Relaxed structures from a DFT study of interstitial Ta in Si3N4 (P31c)

They can include metastable forms and reference structures, such as a clean host or a free molecule. Learned potentials proposed many of the starting structures, and made any amorphous part.

A periodic cell (N48Si36Ta, charge -4, atomic moments summing to 0.6 μB), relaxed in r2SCAN:
85
Lattice="3.8763 -6.7139 5.6197 -7.7525 0 5.6197 -3.8763 -6.7139 -5.6197" pbc="T T T"
N -4.005 -6.684 -3.993
N -3.183 -8.823 -2.626
N -6.442 -6.612 -2.621
N -2.702 -4.598 -2.609
N -1.704 -11.13 -1.262
N -5.577 -4.343 -1.332
N -1.193 -2.674 -1.319
N -5.148 -9.309 -1.21
N -8.733 -6.53 -1.153
N -1.054 -6.337 -1.211
Si -5.577 -6.064 -1.231
Si -2.587 -5.57 -1.179
Si -3.718 -8.351 -1.1
N -3.947 -6.645 -1.147
Si -1.38 -9.974 -0.036
N -7.75 -8.958 0.02
Si -0.208 -7.241 -0.034
Si -5.201 -3.283 -0.02
Si -2.313 -2.873 -0.02
Si -6.149 -9.638 0.133
N -2.63 -8.774 0.177
Si -7.936 -7.222 0.225
N -6.329 -6.583 0.199
N -2.669 -4.541 0.198
N -1.192 -10.748 1.514
N -5.327 -8.877 1.465
N -0.972 -7.03 1.527
N -9.094 -6.847 1.489
N -4.982 -4.059 1.52
N -1.749 -2.279 1.516
Si 0.257 -11.732 1.621
Si -10.447 -7.874 1.637
Si -2.55 -7.788 1.625
Si -5.533 -7.164 1.635
N -3.815 -6.643 1.626
Si -1.737 -0.536 1.648
Si -3.501 -4.962 1.651
Ta -7.7 -8.909 2.373
N -3.964 -11.099 2.514
N -7.796 -4.598 2.5
N 0.117 -4.447 2.48
Si -4.317 -12.777 2.843
Si -2.38 -10.495 2.776
Si -7.883 -6.438 2.841
Si -0.153 -6.121 2.774
Si -6.173 -4.067 2.836
Si 1.763 -3.616 2.774
Si -9.11 -3.53 2.776
Si -1.178 -3.335 2.812
Si -5.516 -10.122 2.852
N -6.221 -11.866 2.97
N -2.647 -8.796 3.012
N 1.451 -6.74 3.01
N -6.02 -6.194 2.992
N -2.521 -4.555 3.005
N -6.561 -2.279 3.012
N -0.97 -6.4 4.303
N -4.986 -9.334 4.399
Si -3.537 -8.405 4.446
Si 2.244 -6.149 4.432
Si -2.469 -5.559 4.414
Si -7.46 -1.807 4.41
Si -6.4 -12.495 4.535
N -3.776 -6.685 4.497
Si -5.371 -6.019 4.54
N -5.485 -4.306 4.45
N -7.765 -8.943 5.225
N 0.002 -8.947 5.243
Si -6.192 -9.629 5.579
Si -0.235 -7.276 5.603
N -6.618 -11.309 5.782
N -2.603 -8.87 5.813
N -6.29 -6.784 5.793
N 1.38 -6.722 5.808
Si -5.264 -3.28 5.814
N -6.621 -2.196 5.849
N -2.542 -4.63 5.854
N -5.624 -9.086 7.143
N -1.022 -7.102 7.141
N -5.022 -4.479 7.079
Si -5.485 -7.346 7.243
N -3.845 -6.867 7.247
Si -2.534 -7.962 7.277
Si -3.457 -5.153 7.255
N -3.906 -6.818 10.106

A periodic cell (N48Si36Ta, charge +3, atomic moments summing to 1.5 μB), relaxed in r2SCAN:
85
Lattice="3.8763 -6.7139 5.6197 -7.7525 0 5.6197 -3.8763 -6.7139 -5.6197" pbc="T T T"
N -3.863 -6.726 -3.941
N -2.639 -4.593 -2.554
N -2.649 -8.854 -2.549
N -6.324 -6.689 -2.544
N -1.736 -11.123 -1.241
N -4.983 -9.387 -1.246
N -8.776 -6.425 -1.238
N -0.979 -6.333 -1.169
N -5.53 -4.4 -1.239
N -1.1 -2.688 -1.168
Si -3.544 -8.428 -1.124
N -3.873 -6.723 -1.123
Si -5.505 -6.126 -1.13
Si -2.607 -5.583 -1.148
Si -1.36 -10.011 0.041
Si -6.133 -9.614 0.038
Si -7.937 -7.241 0.027
Si -5.247 -3.265 0.028
Si -0.248 -7.371 0.074
Si -2.365 -2.805 0.074
N -2.596 -8.811 0.249
N -6.313 -6.707 0.27
N -2.529 -4.558 0.273
N -1.154 -10.825 1.563
N -5.53 -9.028 1.559
N -1.02 -7.059 1.589
N -8.775 -7.04 1.566
N -5.001 -4.092 1.567
N -1.705 -2.293 1.589
Si 0.314 -11.737 1.668
Si -10.319 -7.853 1.69
Si -2.562 -7.856 1.695
Si -5.479 -7.301 1.666
N -3.854 -6.709 1.679
Si -3.526 -5.024 1.691
Si -1.626 -0.559 1.697
N 0.022 -4.479 2.299
N -3.863 -11.19 2.549
N -7.74 -4.476 2.743
Si -4.091 -12.873 2.849
Si -2.29 -10.548 2.849
Si -5.207 -10.15 2.847
Si -7.951 -6.213 2.839
Si -0.208 -6.189 2.837
Si -6.131 -3.789 2.837
Si 1.611 -3.813 2.84
Si -9.139 -3.425 2.84
Si -1.349 -3.431 2.834
N -6.487 -11.31 3.073
N -2.655 -8.86 3.074
N -6.314 -6.716 3.063
N 1.433 -6.692 3.069
N -2.611 -4.596 3.069
N -6.515 -2.121 3.063
N -5.035 -9.316 4.379
N -0.99 -6.354 4.373
Si -6.408 -12.298 4.49
Si -3.551 -8.432 4.489
N -3.852 -6.721 4.495
Si -5.471 -6.192 4.467
Si 2.249 -6.134 4.498
Si -2.539 -5.585 4.494
N -5.637 -4.407 4.451
Si -7.389 -1.656 4.47
N -7.735 -9 5.322
N -0.032 -8.93 5.322
N -3.821 -2.211 5.321
Ta -7.745 -4.474 5.47
Si -6.158 -9.637 5.647
Si -0.216 -7.231 5.66
Si -5.101 -3.254 5.692
N -6.507 -11.31 5.892
N -2.646 -8.841 5.89
N 1.442 -6.763 5.871
N -6.399 -6.632 5.889
N -2.684 -4.569 5.865
N -6.541 -2.237 5.892
N -5.563 -9.011 7.186
N -1.026 -7.002 7.182
N -4.988 -4.082 7.207
Si -2.548 -7.82 7.286
Si -5.497 -7.268 7.308
N -3.873 -6.709 7.298
Si -3.526 -5.016 7.314
N -3.862 -6.702 10.116

A periodic cell (N48Si36Ta, charge -2, atomic moments summing to 0.6 μB), relaxed in r2SCAN:
85
Lattice="3.8763 -6.7139 5.6197 -7.7525 0 5.6197 -3.8763 -6.7139 -5.6197" pbc="T T T"
N -3.829 -6.772 -3.959
N -2.619 -8.877 -2.595
N -6.275 -6.701 -2.595
N -2.675 -4.625 -2.55
N -1.649 -11.122 -1.281
N -4.995 -9.339 -1.299
N -8.701 -6.353 -1.271
N -0.963 -6.367 -1.331
N -5.536 -4.4 -1.278
N -1.137 -2.612 -1.257
Si -3.528 -8.424 -1.184
N -3.823 -6.725 -1.153
Si -5.449 -6.143 -1.171
Si -2.497 -5.589 -1.181
Si -1.397 -9.997 -0.018
Si -6.131 -9.607 -0.016
Si -7.919 -7.276 -0.017
Si -0.183 -7.201 -0.04
Si -5.113 -3.282 -0.006
Si -2.236 -2.898 0.021
N -2.673 -8.856 0.233
N -6.271 -6.756 0.21
N -2.609 -4.583 0.215
N -1.041 -6.872 1.439
N -1.162 -10.897 1.475
N -5.51 -9.046 1.504
N -8.728 -7.06 1.514
N -4.915 -4.07 1.528
Si -10.257 -7.878 1.631
Si -2.477 -7.808 1.601
Si -5.448 -7.321 1.646
N -3.826 -6.722 1.645
Si -3.484 -5.027 1.641
N -1.647 -2.326 1.55
Si -1.582 -0.596 1.634
Si 0.333 -11.785 1.671
N 0.786 -8.823 2.146
N -7.538 -4.596 2.282
N -3.796 -11.197 2.419
N 0.057 -4.485 2.482
Si -4.035 -12.86 2.784
Si -2.236 -10.522 2.777
Si -5.14 -10.154 2.803
Si -7.884 -6.166 2.763
Si -0.096 -6.208 2.752
Si -6.108 -3.85 2.793
Si 1.635 -3.866 2.792
Si -1.285 -3.461 2.802
N -6.436 -11.299 3.023
N -2.445 -8.812 2.982
N -6.264 -6.784 3.044
N 1.585 -6.587 2.951
N -2.566 -4.603 3.027
N -6.39 -2.142 3.054
N -4.759 -9.377 4.23
Si -3.432 -8.375 4.344
N -0.936 -6.416 4.31
N -5.497 -4.436 4.326
N -3.782 -6.7 4.433
Si 2.328 -6.143 4.409
Si -2.47 -5.59 4.445
Si -7.393 -1.727 4.414
Si -6.384 -12.255 4.467
Si -5.447 -6.186 4.456
N -7.879 -8.904 5.203
N 0.078 -8.947 5.316
N -3.828 -2.245 5.269
Si -0.14 -7.256 5.603
Si -5.177 -3.293 5.592
N -2.545 -8.838 5.823
N -6.294 -6.731 5.827
N 1.503 -6.746 5.816
N -2.594 -4.575 5.826
N -6.468 -2.147 5.82
N -6.505 -11.302 5.903
Si -6.595 -9.432 6.183
Ta -4.4 -10.053 6.302
N -0.954 -7.026 7.138
N -4.957 -4.068 7.138
Si -5.417 -7.576 7.198
Si -2.517 -7.824 7.278
N -3.792 -6.692 7.251
Si -3.499 -5.019 7.259
Si -5.678 -9.797 8.39
N -3.788 -6.717 10.073

A periodic cell (N48Si36Ta, charge -3), relaxed in r2SCAN:
85
Lattice="3.8763 -6.7139 5.6197 -7.7525 0 5.6197 -3.8763 -6.7139 -5.6197" pbc="T T T"
N -3.898 -6.714 -4.022
N -2.271 -5.19 -2.666
N -2.711 -8.836 -2.625
N -6.339 -6.715 -2.623
N -1.728 -11.119 -1.366
N -8.783 -6.435 -1.355
N -5.095 -9.339 -1.321
Si -3.626 -8.434 -1.199
N -0.998 -6.536 -1.152
Si -5.551 -6.122 -1.197
N -5.646 -4.407 -1.248
N -1.14 -2.652 -1.249
N -3.937 -6.755 -1.142
Si -2.529 -5.755 -1.1
Si -5.28 -3.244 -0.052
Si -2.33 -2.9 -0.054
Si -1.446 -10.045 -0.005
Si -6.223 -9.566 -0.018
Si -8.007 -7.257 -0.039
Si -0.185 -7.299 0.126
N -2.721 -8.873 0.183
N -6.38 -6.728 0.178
N -2.725 -4.586 0.165
N -1.223 -11.034 1.368
N -5.653 -8.988 1.506
N -8.787 -7.079 1.49
N -5.064 -4.019 1.503
N -1.767 -2.304 1.498
Si -10.348 -7.81 1.599
Si -5.591 -7.247 1.637
N -1.155 -6.945 1.571
N -3.945 -6.693 1.611
Si -3.631 -5.013 1.596
Si -1.631 -0.547 1.601
Si 0.418 -11.633 1.661
Si -2.625 -7.938 1.679
Ta 0.004 -9.062 2.226
N -3.797 -11.159 2.474
N -7.829 -4.387 2.473
N -0.045 -4.444 2.457
Si -4.072 -12.82 2.761
Si -2.149 -10.294 2.8
Si -5.071 -10.032 2.814
Si -0.293 -6.11 2.809
Si -8.226 -6.048 2.819
Si -6.266 -3.778 2.756
Si 1.537 -3.789 2.752
Si -9.393 -3.443 2.809
Si -1.421 -3.421 2.768
N -6.442 -11.267 2.973
N -3.296 -8.841 2.979
N 1.341 -6.746 3
N -6.444 -6.608 2.984
N -2.683 -4.593 2.984
N -6.544 -2.079 2.995
N -1.085 -6.354 4.34
N -5.619 -4.338 4.291
Si -6.42 -12.311 4.356
N -5.192 -9.329 4.426
Si -5.613 -6.064 4.386
Si 2.225 -6.139 4.414
Si -2.641 -5.562 4.427
Si -7.469 -1.702 4.409
Si -3.78 -8.365 4.522
N -3.981 -6.642 4.474
N -0.027 -8.931 5.198
N -3.908 -2.226 5.23
N -7.794 -9.012 5.489
Si -0.257 -7.243 5.588
Si -5.255 -3.24 5.568
N -6.461 -11.411 5.778
Si -6.198 -9.718 5.763
N -2.643 -8.741 5.775
N 1.39 -6.733 5.788
N -6.36 -6.621 5.826
N -2.702 -4.534 5.794
N -6.534 -2.101 5.801
N -5.314 -8.916 7.058
N -1.032 -6.996 7.116
N -5.051 -4.046 7.115
Si -2.589 -7.78 7.236
Si -5.507 -7.238 7.187
N -3.878 -6.618 7.254
Si -3.541 -4.934 7.254
N -3.904 -6.707 10.006

A periodic cell (N48Si36Ta, charge -2, atomic moments summing to 0.6 μB), relaxed in r2SCAN:
85
Lattice="3.8763 -6.7139 5.6197 -7.7525 0 5.6197 -3.8763 -6.7139 -5.6197" pbc="T T T"
N -3.913 -6.663 -4.004
N -2.211 -5.199 -2.661
N -2.726 -8.826 -2.63
N -6.357 -6.693 -2.622
N -1.731 -11.104 -1.353
N -5.086 -9.338 -1.311
N -8.809 -6.439 -1.341
N -5.666 -4.406 -1.262
Si -3.624 -8.418 -1.203
Si -5.555 -6.131 -1.19
N -1.114 -2.664 -1.239
N -3.938 -6.738 -1.139
N -0.994 -6.549 -1.138
Si -2.513 -5.748 -1.098
Si -5.275 -3.239 -0.057
Si -2.317 -2.899 -0.057
Si -1.443 -10.015 -0.019
Si -6.227 -9.576 -0.025
Si -8.021 -7.264 -0.029
Si -0.174 -7.301 0.134
N -2.696 -8.821 0.184
N -6.388 -6.735 0.179
N -2.724 -4.582 0.168
N -1.29 -10.906 1.431
N -5.636 -9.002 1.512
N -8.787 -7.08 1.498
N -5.058 -4.004 1.495
N -1.767 -2.293 1.502
Si -10.36 -7.78 1.603
Si -2.685 -7.814 1.613
Si -5.624 -7.251 1.643
N -1.149 -6.978 1.581
N -3.984 -6.666 1.616
Si -3.633 -4.979 1.601
Si -1.636 -0.535 1.604
Si 0.428 -11.564 1.722
Ta 0.084 -9.096 2.313
N -3.896 -11.17 2.489
N -0.046 -4.452 2.458
N -7.792 -4.396 2.464
Si -4.11 -12.859 2.774
Si -2.293 -10.456 2.8
Si -5.243 -10.13 2.791
Si -0.287 -6.122 2.813
Si -8.227 -6.047 2.827
Si -6.247 -3.772 2.762
Si 1.526 -3.783 2.753
Si -9.327 -3.454 2.811
Si -1.414 -3.418 2.77
N -6.532 -11.296 2.988
N -2.921 -8.807 2.974
N 1.349 -6.748 3.01
N -6.449 -6.624 2.994
N -2.683 -4.585 2.987
N -6.539 -2.077 2.999
N -5.128 -9.325 4.329
N -1.078 -6.347 4.344
N -5.601 -4.345 4.292
Si -6.454 -12.329 4.391
Si -3.69 -8.375 4.444
N -3.961 -6.667 4.43
Si -5.601 -6.076 4.382
Si 2.218 -6.133 4.421
Si -2.634 -5.565 4.424
Si -7.461 -1.702 4.415
N -0.019 -8.931 5.163
N -3.909 -2.23 5.241
N -7.762 -9.014 5.518
Si -0.258 -7.239 5.585
Si -5.265 -3.238 5.573
Si -6.148 -9.701 5.691
N -6.489 -11.38 5.781
N -2.643 -8.754 5.767
N 1.382 -6.714 5.8
N -6.351 -6.628 5.819
N -2.711 -4.547 5.803
N -6.531 -2.083 5.809
N -5.296 -8.949 7.01
N -1.045 -7.01 7.113
N -5.072 -4.052 7.114
Si -2.605 -7.797 7.228
Si -5.53 -7.271 7.182
N -3.9 -6.647 7.243
Si -3.594 -4.968 7.232
N -3.919 -6.714 10.019

A periodic cell (N96Si72Ta, charge +3, atomic moments summing to 1.5 μB), relaxed in r2SCAN:
169
Lattice="0 13.4278 0 11.6288 6.7139 0 -3.8763 6.7139 -11.2395" pbc="T T T"
N -2.684 8.869 -11.027
N 1.258 11.319 -11.022
N -2.46 13.387 -11.028
N 5.295 13.397 -11.022
N 1.207 15.572 -11.032
N -2.626 18.029 -11.032
N 5.144 18.036 -11.027
N 1.418 20.12 -11.032
N 5.076 22.29 -11.022
N 2.711 9.333 -9.712
N -1.745 11.12 -9.711
N 2.848 13.132 -9.712
N -1.161 16.044 -9.719
N 6.622 16.097 -9.71
N 2.194 17.832 -9.719
N -1.033 19.844 -9.719
N 6.75 19.789 -9.711
N 6.069 24.541 -9.712
Si 1.323 12.313 -9.597
Si 6.122 12.843 -9.597
Si -1.629 12.855 -9.592
N -0.001 13.429 -9.604
N 7.751 13.432 -9.604
Si 0.315 15.134 -9.606
Si 8.067 15.13 -9.592
Si -2.559 19.021 -9.607
Si 5.19 19.022 -9.592
Si 2.244 19.566 -9.607
N 3.878 20.145 -9.604
Si 4.183 21.85 -9.597
N -0.008 8.961 -8.748
N 3.885 15.673 -8.748
N 7.752 22.373 -8.748
Si -0.222 7.274 -8.447
Si 1.567 9.615 -8.441
Si -1.36 9.99 -8.429
Si 3.664 13.982 -8.441
Si -2.309 16.318 -8.446
Si 5.452 16.329 -8.429
Si 2.531 16.702 -8.446
Si 7.536 20.688 -8.43
Si 6.398 23.41 -8.441
N -2.63 8.825 -8.213
N 1.2 11.298 -8.219
N -2.449 13.457 -8.213
N 5.305 13.458 -8.219
N 1.242 15.555 -8.215
N -2.658 18.008 -8.215
N 5.078 18.011 -8.213
N 1.416 20.159 -8.216
N 5.124 22.25 -8.219
N -1.031 7.014 -6.895
N 2.184 9.036 -6.91
N -1.166 10.817 -6.906
N 6.59 10.806 -6.91
N 2.854 13.737 -6.91
N -1.681 15.747 -6.895
N 6.072 15.747 -6.905
N 2.71 17.532 -6.895
N 6.723 20.442 -6.906
Si 2.255 7.311 -6.814
Si 0.311 11.726 -6.794
Si 8.048 11.73 -6.814
N 0.003 13.431 -6.784
N 7.751 13.428 -6.784
Si -1.624 14.002 -6.794
Si 6.12 14.014 -6.794
Si 1.325 14.537 -6.814
Si 9.059 14.552 -6.794
Si 4.194 18.452 -6.794
N 3.875 20.147 -6.784
Si 5.197 21.267 -6.794
N 3.876 11.193 -5.926
N 7.753 17.907 -5.936
N 0 17.907 -5.769
Si -0.204 6.201 -5.638
Si 2.523 10.158 -5.635
Si 5.449 10.538 -5.635
Si 3.657 12.882 -5.635
Si -1.39 16.869 -5.638
Si 6.4 16.874 -5.63
Si 1.593 17.222 -5.638
Si 9.323 17.253 -5.63
Si 7.534 19.594 -5.63
N 1.427 6.715 -5.409
N 5.089 8.851 -5.407
N 1.242 11.313 -5.407
N 8.979 11.311 -5.408
N 5.298 13.414 -5.407
N 1.223 15.553 -5.408
N 8.98 15.556 -5.401
N 5.103 18.019 -5.401
N 9.174 20.145 -5.401
N 2.709 9.322 -4.101
N 6.08 11.117 -4.101
N 2.84 13.139 -4.102
N 6.602 16.05 -4.097
N 9.936 17.839 -4.097
N 6.72 19.832 -4.097
N -1.101 2.715 -4.014
N 2.078 4.408 -4.014
Si 2.26 6.189 -4.001
N -0.978 6.315 -4.014
N 3.876 6.716 -3.972
Si 4.192 8.427 -3.991
Si 1.322 12.303 -3.991
Si 9.018 12.295 -4.001
Si 6.114 12.85 -3.991
N -0.001 13.432 -3.972
N 7.753 13.431 -3.972
Si 0.351 15.094 -4.001
Si 8.07 15.142 -3.985
Si 5.199 19.014 -3.986
Si 9.988 19.565 -3.986
N 7.715 8.946 -3.153
N 0.011 8.992 -3.153
N 3.902 15.642 -3.153
Ta -0.001 4.479 -2.958
Si 7.51 7.249 -2.815
Si -0.255 7.366 -2.779
Si 9.256 9.528 -2.778
Si 1.59 9.639 -2.823
Si 6.365 9.99 -2.823
Si 3.673 13.95 -2.823
Si 5.475 16.312 -2.815
Si 2.628 16.684 -2.778
Si 10.272 16.732 -2.815
N 1.336 6.62 -2.572
N 5.102 8.834 -2.594
N 1.221 11.311 -2.594
N 9.107 11.28 -2.571
N 5.306 13.434 -2.594
N 9.024 15.532 -2.608
N 1.186 15.679 -2.572
N 5.061 17.994 -2.608
N 9.173 20.195 -2.608
N 2.752 4.087 -1.264
N 6.714 7.017 -1.285
N 2.17 9.008 -1.3
N 9.912 9.006 -1.264
N 6.621 10.807 -1.3
N 2.837 13.764 -1.3
N 10.593 13.773 -1.264
N 6.074 15.739 -1.285
N 10.469 17.537 -1.285
Si 4.22 5.024 -1.16
N 3.865 6.714 -1.18
Si 2.241 7.281 -1.157
Si 9.99 7.266 -1.16
Si 5.186 7.842 -1.17
Si 0.319 11.734 -1.17
Si 8.081 11.733 -1.156
N 0.002 13.442 -1.18
N 7.761 13.424 -1.179
Si 6.123 14.003 -1.17
Si 1.306 14.565 -1.157
Si 9.047 14.575 -1.16
N -0.001 4.479 -0.566
N 3.876 11.193 -0.34
N 7.752 17.907 -0.325
Si 1.597 3.82 -0.006
Si 7.524 6.162 -0.001
Si 10.259 10.139 -0.006
Si 2.528 10.15 -0.014
Si 5.453 10.546 -0.014
Si 3.647 12.882 -0.014
Si 11.401 12.906 -0.006
Si 6.409 16.867 -0.001
Si 9.324 17.264 -0.001

A periodic cell (N96Si72Ta, charge +1), relaxed in r2SCAN:
169
Lattice="0 13.4278 0 11.6288 6.7139 0 -3.8763 6.7139 -11.2395" pbc="T T T"
N -2.679 8.861 -11.025
N 1.264 11.318 -11.02
N -2.458 13.391 -11.025
N 5.294 13.388 -11.02
N 1.207 15.569 -11.034
N -2.625 18.026 -11.035
N 5.137 18.031 -11.025
N 1.419 20.116 -11.035
N 5.072 22.291 -11.02
N 2.712 9.332 -9.71
N -1.73 11.114 -9.706
N 2.85 13.127 -9.711
N -1.161 16.047 -9.719
N 6.614 16.082 -9.706
N 2.189 17.826 -9.719
N -1.027 19.838 -9.72
N 6.745 19.8 -9.706
N 6.067 24.538 -9.711
Si 1.322 12.31 -9.599
Si -1.631 12.848 -9.595
Si 6.123 12.842 -9.599
N -0.001 13.426 -9.605
N 7.751 13.429 -9.606
Si 0.312 15.129 -9.612
Si 8.066 15.13 -9.595
Si -2.559 19.021 -9.612
Si 5.194 19.018 -9.595
Si 2.248 19.561 -9.612
N 3.879 20.142 -9.606
Si 4.184 21.845 -9.599
N -0.005 8.955 -8.749
N 3.881 15.669 -8.748
N 7.753 22.374 -8.749
Si -0.219 7.266 -8.441
Si 1.567 9.612 -8.441
Si -1.357 9.986 -8.431
Si 3.665 13.979 -8.44
Si -2.306 16.32 -8.441
Si 5.451 16.324 -8.43
Si 2.525 16.699 -8.44
Si 7.535 20.687 -8.431
Si 6.398 23.406 -8.441
N -2.626 8.819 -8.213
N 1.201 11.295 -8.219
N -2.449 13.458 -8.214
N 5.306 13.455 -8.22
N 1.245 15.539 -8.226
N -2.67 18.008 -8.226
N 5.075 18.006 -8.213
N 1.425 20.164 -8.227
N 5.123 22.247 -8.22
N -1.018 7.007 -6.899
N 2.193 9.041 -6.914
N -1.165 10.808 -6.901
N 6.579 10.807 -6.914
N 2.857 13.722 -6.914
N 6.066 15.747 -6.901
N -1.683 15.757 -6.899
N 2.701 17.52 -6.899
N 6.728 20.443 -6.901
Si 2.262 7.313 -6.819
Si 0.308 11.724 -6.794
Si 8.041 11.731 -6.819
N -0.002 13.425 -6.794
N 7.751 13.431 -6.794
Si -1.626 14.015 -6.791
Si 6.123 14.013 -6.794
Si 1.326 14.526 -6.819
Si 9.074 14.543 -6.791
Si 4.181 18.441 -6.791
N 3.88 20.141 -6.795
Si 5.198 21.26 -6.794
N 3.876 11.19 -5.932
N 7.752 17.904 -5.928
N 0 17.904 -5.706
Si -0.191 6.211 -5.598
Si 2.523 10.159 -5.629
Si 5.446 10.534 -5.629
Si 3.659 12.877 -5.628
Si -1.407 16.87 -5.598
Si 6.398 16.87 -5.621
Si 1.598 17.202 -5.598
Si 9.324 17.248 -5.622
Si 7.535 19.593 -5.622
N 1.441 6.733 -5.428
N 5.084 8.846 -5.41
N 1.242 11.315 -5.41
N 8.954 11.309 -5.427
N 5.302 13.408 -5.41
N 1.235 15.528 -5.427
N 8.971 15.555 -5.403
N 5.109 18.023 -5.403
N 9.178 20.133 -5.403
N -1.181 2.599 -4.067
N -1.034 6.437 -4.067
N 2.711 9.331 -4.096
N 6.069 11.11 -4.097
N 2.85 13.129 -4.096
N 6.596 16.041 -4.094
N 2.216 17.819 -4.067
N 9.945 17.834 -4.094
N 6.717 19.837 -4.094
Si 2.222 6.15 -4.006
N 3.862 6.715 -3.976
Si 4.184 8.415 -3.989
Si 1.319 12.31 -3.989
Si 9.068 12.277 -4.006
Si 6.126 12.844 -3.989
N 0.009 13.44 -3.976
N 7.759 13.415 -3.976
Si 0.339 15.142 -4.006
Si 8.068 15.121 -3.982
Si 5.185 19.022 -3.982
Si 10.005 19.569 -3.982
Ta 0 4.476 -3.219
N 7.734 8.947 -3.122
N 0.006 8.97 -3.12
N 3.89 15.652 -3.121
Si -0.25 7.31 -2.775
Si 7.521 7.254 -2.812
Si 1.578 9.622 -2.819
Si 9.299 9.556 -2.775
Si 6.383 9.983 -2.819
Si 3.668 13.964 -2.819
Si 5.463 16.314 -2.812
Si 2.579 16.703 -2.775
Si 10.275 16.715 -2.812
N 1.369 6.653 -2.577
N 5.108 8.829 -2.597
N 1.216 11.304 -2.598
N 9.06 11.287 -2.576
N 5.306 13.437 -2.598
N 9.002 15.546 -2.6
N 1.2 15.63 -2.576
N 5.087 18.001 -2.599
N 9.17 20.164 -2.6
N 6.717 7.014 -1.282
N 2.183 9.009 -1.296
N 6.612 10.813 -1.296
N 2.835 13.747 -1.296
N 6.073 15.737 -1.282
N 10.469 17.532 -1.282
N 2.767 4.076 -1.245
Si 4.219 5.016 -1.163
N 3.873 6.71 -1.173
Si 2.242 7.274 -1.167
Si 9.988 7.266 -1.163
Si 5.188 7.837 -1.174
N 9.899 8.994 -1.245
Si 0.317 11.73 -1.175
Si 8.084 11.732 -1.167
N -0.002 13.433 -1.173
N 7.758 13.427 -1.173
N 10.592 13.786 -1.245
Si 6.125 14.002 -1.175
Si 1.303 14.563 -1.166
Si 9.052 14.573 -1.163
N 0 4.476 -0.476
N 3.877 11.19 -0.333
N 7.753 17.904 -0.322
Si 1.582 3.825 -0.011
Si 7.524 6.158 -0.003
Si 2.527 10.148 -0.017
Si 10.274 10.145 -0.011
Si 5.454 10.543 -0.017
Si 3.648 12.879 -0.017
Si 11.402 12.885 -0.011
Si 6.41 16.864 -0.003
Si 9.324 17.261 -0.003
